Relaxed structures: MgTa2O6

In MgTa2O6, one Ta atom in 8 was replaced by Sc, Cd or Sb. All runs used one cell of 36 atoms, in which the atoms and the lattice relaxed.

Sc substituting for Ta in MgTa2O6 (P42/mnm), 1 in 8, spin-polarized, relaxed in r2SCAN:
36
Lattice="-4.7295 4.7295 0 -4.7498 -4.7498 0 4.7397 0.0101 9.2514" pbc="T T T"
Mg 0 0 -0.001
O -0.979 0.979 1.512
Ta -2.365 2.365 1.546
O -3.751 3.751 1.512
Ta -2.375 -2.375 1.612
O -3.796 -0.954 1.612
O -5.684 0.934 1.612
O -3.3 -3.3 2.988
O -6.153 -1.423 2.987
O -1.449 -1.449 2.988
Ta -4.74 -0.01 3.047
O -3.327 1.403 2.987
Sc 0 0 3.091
Mg -2.375 -2.375 4.62
O -3.847 -0.903 4.616
O -5.632 0.883 4.616
O 0.928 -0.928 4.739
O -0.928 0.928 4.739
Mg -2.365 2.365 4.657
Ta 0 0 6.112
Ta -4.74 -0.01 6.156
O -1.417 -1.417 6.271
O -3.339 1.39 6.281
O 1.417 1.417 6.271
O -1.39 3.339 6.281
O -0.971 -3.779 7.607
O -3.779 -0.971 7.607
Ta -2.375 -2.375 7.696
O 0.964 -0.964 7.659
O -0.964 0.964 7.659
Ta -2.365 2.365 7.751
O -1.475 -1.475 9.24
Mg 0 0 9.222
O -3.268 1.461 9.248
O 1.475 1.475 9.24
O -1.461 3.268 9.248

Sc substituting for Ta in MgTa2O6 (P42/mnm), 1 in 8, spin-polarized, relaxed in PBEsol:
36
Lattice="-4.729 4.729 0 -4.7521 -4.7521 0 4.7406 0.0116 9.2299" pbc="T T T"
Mg 0 0 0.021
O -0.988 0.988 1.518
Ta -2.365 2.365 1.54
O -3.741 3.741 1.518
Ta -2.376 -2.376 1.622
O -3.795 -0.957 1.609
O -5.686 0.934 1.609
O -3.303 -3.303 2.991
O -6.148 -1.419 2.982
O -1.449 -1.449 2.991
Ta -4.741 -0.012 3.048
O -3.333 1.396 2.982
Sc 0 0 3.051
Mg -2.376 -2.376 4.611
O -3.847 -0.905 4.607
O -5.634 0.882 4.607
Mg -2.364 2.365 4.644
O 0.929 -0.929 4.713
O -0.929 0.929 4.713
Ta -4.741 -0.012 6.148
Ta 0 0 6.083
O -1.414 -1.414 6.258
O -3.341 1.388 6.269
O 1.414 1.414 6.258
O -1.388 3.341 6.269
O -0.973 -3.779 7.589
O -3.779 -0.973 7.589
O 0.965 -0.965 7.631
O -0.965 0.965 7.631
Ta -2.376 -2.376 7.684
Ta -2.365 2.365 7.742
O -1.473 -1.473 9.21
Mg 0 0 9.196
O -3.268 1.461 9.228
O 1.473 1.473 9.21
O -1.461 3.268 9.228

Sc substituting for Ta in MgTa2O6 (P42/mnm), 1 in 8, spin-polarized, relaxed in r2SCAN+D3(BJ)-ATM:
36
Lattice="-4.7194 4.7194 0 -4.7392 -4.7392 0 4.7293 0.0099 9.2355" pbc="T T T"
Mg 0 0 0
O -0.976 0.976 1.508
Ta -2.36 2.36 1.543
O -3.744 3.744 1.508
Ta -2.37 -2.37 1.607
O -3.788 -0.952 1.607
O -5.671 0.932 1.607
O -3.293 -3.293 2.985
O -6.14 -1.42 2.986
O -1.446 -1.446 2.985
Ta -4.729 -0.01 3.043
O -3.319 1.4 2.986
Sc 0 0 3.086
Mg -2.37 -2.37 4.612
O -3.836 -0.903 4.608
O -5.622 0.883 4.608
Mg -2.36 2.36 4.648
O 0.927 -0.927 4.729
O -0.927 0.927 4.729
Ta -4.729 -0.01 6.146
Ta 0 0 6.101
O -1.415 -1.415 6.257
O -3.331 1.388 6.267
O 1.415 1.415 6.257
O -1.388 3.331 6.267
O -0.967 -3.772 7.598
O -3.772 -0.967 7.598
O 0.961 -0.961 7.647
O -0.961 0.961 7.647
Ta -2.37 -2.37 7.683
Ta -2.36 2.36 7.736
O -1.47 -1.47 9.225
Mg 0 0 9.206
O -3.263 1.456 9.232
O 1.47 1.47 9.225
O -1.456 3.263 9.232

Cd substituting for Ta in MgTa2O6 (P42/mnm), 1 in 8, spin-polarized, relaxed in r2SCAN:
36
Lattice="-4.7412 4.7412 0 -4.7575 -4.7575 0 4.7493 0.0082 9.2739" pbc="T T T"
O -0.997 0.997 1.419
O -3.744 3.744 1.419
Ta -2.379 -2.379 1.596
O -3.808 -0.95 1.613
O -5.691 0.933 1.613
Ta -2.371 2.371 1.575
O -3.259 -3.259 3.031
O -1.499 -1.499 3.031
O -6.169 -1.428 3.002
Ta -4.749 -0.008 3.044
O -3.33 1.411 3.002
Cd 0 0 3.057
O -3.859 -0.898 4.627
O -5.639 0.882 4.627
Mg -2.379 -2.379 4.66
Mg -2.371 2.371 4.66
O 0.951 -0.951 4.809
O -0.951 0.951 4.809
Ta -4.749 -0.008 6.154
Ta 0 0 6.173
O -1.419 -1.419 6.299
O -3.346 1.396 6.296
O 1.419 1.419 6.299
O -1.396 3.346 6.296
O -0.973 -3.784 7.617
O -3.784 -0.973 7.617
Ta -2.379 -2.379 7.714
O 0.965 -0.965 7.683
O -0.965 0.965 7.683
Ta -2.371 2.371 7.773
Mg -4.749 -0.008 9.242
O -1.477 -1.477 9.264
Mg 0 0 9.258
O -3.272 1.469 9.263
O 1.477 1.477 9.264
O -1.469 3.272 9.263

Cd substituting for Ta in MgTa2O6 (P42/mnm), 1 in 8, spin-polarized, relaxed in PBEsol (doubtful):
36
Lattice="-4.7401 4.7401 0 -4.7503 -4.7503 0 4.7452 0.0051 9.2574" pbc="T T T"
O -0.994 0.994 1.443
O -3.746 3.746 1.443
Ta -2.375 -2.375 1.575
O -3.8 -0.95 1.611
O -5.69 0.94 1.611
Ta -2.37 2.37 1.562
O -3.256 -3.256 3.027
O -1.494 -1.494 3.027
O -6.159 -1.419 2.993
Ta -4.745 -0.005 3.044
O -3.331 1.409 2.993
Cd 0 0 3.054
O -3.854 -0.896 4.62
O -5.636 0.886 4.62
Mg -2.37 2.37 4.637
Mg -2.375 -2.375 4.664
O 0.948 -0.948 4.786
O -0.948 0.948 4.786
Ta -4.745 -0.005 6.151
Ta 0 0 6.162
O -1.415 -1.415 6.294
O -3.341 1.399 6.28
O 1.415 1.415 6.294
O -1.399 3.341 6.28
O -0.968 -3.782 7.601
O -3.782 -0.968 7.601
Ta -2.375 -2.375 7.716
O 0.967 -0.967 7.661
O -0.967 0.967 7.661
Ta -2.37 2.37 7.741
O -1.474 -1.474 9.245
Mg -4.745 -0.005 9.237
Mg 0 0 9.243
O -3.27 1.47 9.247
O 1.474 1.474 9.245
O -1.47 3.27 9.247

Cd substituting for Ta in MgTa2O6 (P42/mnm), 1 in 8, spin-polarized, relaxed in r2SCAN+D3(BJ)-ATM:
36
Lattice="-4.7315 4.7315 0 -4.7471 -4.7471 0 4.7393 0.0078 9.259" pbc="T T T"
O -0.994 0.994 1.417
O -3.738 3.738 1.417
Ta -2.374 -2.374 1.593
O -3.8 -0.947 1.608
O -5.679 0.932 1.608
Ta -2.366 2.366 1.573
O -3.252 -3.252 3.029
O -1.495 -1.495 3.029
O -6.156 -1.425 3.001
Ta -4.739 -0.008 3.04
O -3.323 1.409 3.001
Cd 0 0 3.052
O -3.849 -0.898 4.62
O -5.629 0.882 4.62
Mg -2.374 -2.374 4.654
Mg -2.366 2.366 4.651
O 0.95 -0.95 4.798
O -0.95 0.95 4.798
Ta -4.739 -0.008 6.145
Ta 0 0 6.162
O -1.416 -1.416 6.286
O -3.338 1.394 6.282
O 1.416 1.416 6.286
O -1.394 3.338 6.282
O -0.97 -3.777 7.608
O -3.777 -0.97 7.608
Ta -2.374 -2.374 7.704
O 0.962 -0.962 7.672
O -0.962 0.962 7.672
Ta -2.366 2.366 7.759
O -1.472 -1.472 9.25
Mg -4.739 -0.008 9.227
Mg 0 0 9.243
O -3.267 1.464 9.248
O 1.472 1.472 9.25
O -1.464 3.267 9.248

Sb substituting for Ta in MgTa2O6 (P42/mnm), 1 in 8, relaxed in r2SCAN:
36
Lattice="-4.7199 4.7199 0 -4.7205 -4.7205 0 4.7202 0.0003 9.2003" pbc="T T T"
O -6.186 -1.466 0.004
Mg -4.72 0 0.011
O -3.255 1.465 0.004
Ta -2.36 -2.36 1.544
O -3.768 -0.953 1.614
O -0.948 0.948 1.596
O -5.673 0.952 1.614
Ta -2.36 2.36 1.551
O -3.772 3.772 1.596
O -3.313 -3.313 2.99
O -6.126 -1.406 2.982
O -1.408 -1.408 2.99
O -3.314 1.406 2.982
Ta -4.72 0 3.056
Sb 0 0 3.052
Mg -2.36 -2.36 4.61
O -3.827 -0.894 4.601
O 0.894 -0.894 4.59
O -5.614 0.893 4.601
O -0.894 0.894 4.59
Mg -2.36 2.36 4.594
Ta -4.72 0 6.143
O -1.406 -1.406 6.226
Ta 0 0 6.162
O -3.314 1.406 6.217
O 1.406 1.406 6.226
O -1.406 3.314 6.217
O -0.954 -3.766 7.585
O -3.766 -0.954 7.585
O 0.955 -0.955 7.578
O -0.955 0.955 7.578
Ta -2.36 -2.36 7.662
Ta -2.36 2.36 7.656
O 1.469 -3.251 9.199
O 3.251 -1.469 9.199
Mg -4.72 0 9.196

Sb substituting for Ta in MgTa2O6 (P42/mnm), 1 in 8, relaxed in PBEsol:
36
Lattice="-4.7242 4.7242 0 -4.7252 -4.7252 0 4.7247 0.0005 9.1913" pbc="T T T"
O -6.191 -1.467 0.004
Mg -4.725 0 0.013
O -3.258 1.466 0.004
Ta -2.363 -2.363 1.539
Ta -2.362 2.362 1.548
O -3.77 -0.955 1.615
O -5.679 0.954 1.615
O -0.951 0.951 1.587
O -3.773 3.773 1.587
O -3.313 -3.313 2.985
O -6.131 -1.407 2.976
O -1.412 -1.412 2.985
Sb 0 0 3.05
O -3.318 1.406 2.976
Ta -4.725 0 3.053
Mg -2.363 -2.363 4.608
O -3.831 -0.895 4.596
O 0.896 -0.896 4.594
O -5.619 0.894 4.596
O -0.896 0.896 4.594
Mg -2.362 2.362 4.59
Ta -4.725 0 6.135
O -1.406 -1.406 6.227
Ta 0 0 6.162
O -3.318 1.406 6.215
O 1.406 1.406 6.227
O -1.406 3.318 6.215
O -0.957 -3.768 7.572
O -3.768 -0.957 7.572
O 0.958 -0.958 7.57
O -0.958 0.958 7.57
Ta -2.362 2.362 7.648
Ta -2.363 -2.363 7.656
Mg -4.725 0 9.182
O -3.254 1.47 9.189
O -1.47 3.254 9.189

Sb substituting for Ta in MgTa2O6 (P42/mnm), 1 in 8, relaxed in r2SCAN+D3(BJ)-ATM:
36
Lattice="-4.7102 4.7102 0 -4.7106 -4.7106 0 4.7104 0.0002 9.1875" pbc="T T T"
O -6.171 -1.461 0.004
Mg -4.71 0 0.01
O -3.25 1.46 0.004
Ta -2.355 -2.355 1.542
Ta -2.355 2.355 1.548
O -3.76 -0.95 1.609
O -5.661 0.95 1.609
O -0.946 0.946 1.593
O -3.765 3.765 1.593
O -3.306 -3.306 2.989
O -6.114 -1.404 2.981
O -1.405 -1.405 2.989
Sb 0 0 3.048
O -3.307 1.403 2.981
Ta -4.71 0 3.052
Mg -2.355 -2.355 4.603
O -3.817 -0.894 4.595
O 0.894 -0.894 4.583
O -5.604 0.893 4.595
O -0.894 0.894 4.583
Mg -2.355 2.355 4.588
Ta -4.71 0 6.134
O -1.403 -1.403 6.215
Ta 0 0 6.152
O -3.306 1.404 6.206
O 1.403 1.403 6.215
O -1.404 3.306 6.206
O -0.952 -3.759 7.577
O -3.759 -0.952 7.577
O 0.953 -0.953 7.571
O -0.953 0.953 7.571
Ta -2.355 2.355 7.646
Ta -2.355 -2.355 7.652
O 1.464 -3.246 9.186
O 3.246 -1.464 9.186
Mg -4.71 0 9.184

Sb substituting for Ta in MgTa2O6 (P42/mnm), 1 in 8, relaxed in HISS:
36
Lattice="-4.695 4.695 0 -4.6954 -4.6954 0 4.6952 0.0002 9.1742" pbc="T T T"
O -3.228 -3.228 0
O -6.159 -1.464 0.004
O -1.467 -1.467 0
Mg -4.695 0 0.008
Mg 0 0 0.002
O -3.231 1.464 0.004
Ta -2.348 -2.348 1.544
Ta -2.348 2.348 1.548
O -3.747 -0.949 1.615
O -5.644 0.948 1.615
O -0.943 0.943 1.609
O -3.752 3.752 1.609
O -3.301 -3.301 2.974
O -6.093 -1.398 2.969
O -1.394 -1.394 2.974
Ta -4.695 0 3.048
Sb 0 0 3.042
O -3.298 1.397 2.969
Mg -2.348 -2.348 4.594
O -3.812 -0.883 4.589
O 0.881 -0.881 4.567
O -5.578 0.883 4.589
O -0.881 0.881 4.567
Mg -2.348 2.348 4.582
Ta -4.695 0 6.127
Ta 0 0 6.137
O -1.397 -1.397 6.211
O -3.297 1.398 6.204
O 1.397 1.397 6.211
O -1.398 3.297 6.204
O 0.951 -0.951 7.549
O -0.951 0.951 7.549
O -0.95 -3.745 7.56
Ta -2.348 -2.348 7.64
O -3.745 -0.95 7.56
Ta -2.347 2.348 7.636

Sb substituting for Ta in MgTa2O6 (P42/mnm), 1 in 8, relaxed in HSE06:
36
Lattice="-4.7177 4.7177 0 -4.7186 -4.7186 0 4.7182 0.0004 9.1923" pbc="T T T"
O -6.188 -1.47 0.004
Mg -4.718 0 0.011
O -3.248 1.47 0.004
Ta -2.359 -2.359 1.545
O -3.765 -0.953 1.618
O -0.948 0.948 1.602
O -5.671 0.952 1.618
Ta -2.359 2.359 1.551
O -3.77 3.77 1.602
O -3.313 -3.313 2.982
O -6.123 -1.405 2.975
O -1.405 -1.405 2.982
Sb 0 0 3.049
O -3.314 1.404 2.975
Ta -4.718 0 3.054
Mg -2.359 -2.359 4.605
O -3.83 -0.888 4.597
O 0.888 -0.888 4.583
O -5.606 0.888 4.597
O -0.888 0.888 4.583
Mg -2.359 2.359 4.59
Ta -4.718 0 6.139
O -1.404 -1.404 6.225
Ta 0 0 6.156
O -3.313 1.405 6.217
O 1.404 1.404 6.225
O -1.405 3.313 6.217
O -0.955 -3.764 7.574
O -3.764 -0.955 7.574
O 0.955 -0.955 7.566
O -0.955 0.955 7.566
Ta -2.359 2.359 7.649
Ta -2.359 -2.359 7.655
O 1.473 -3.244 9.191
O 3.244 -1.473 9.191
Mg 4.718 0 9.191
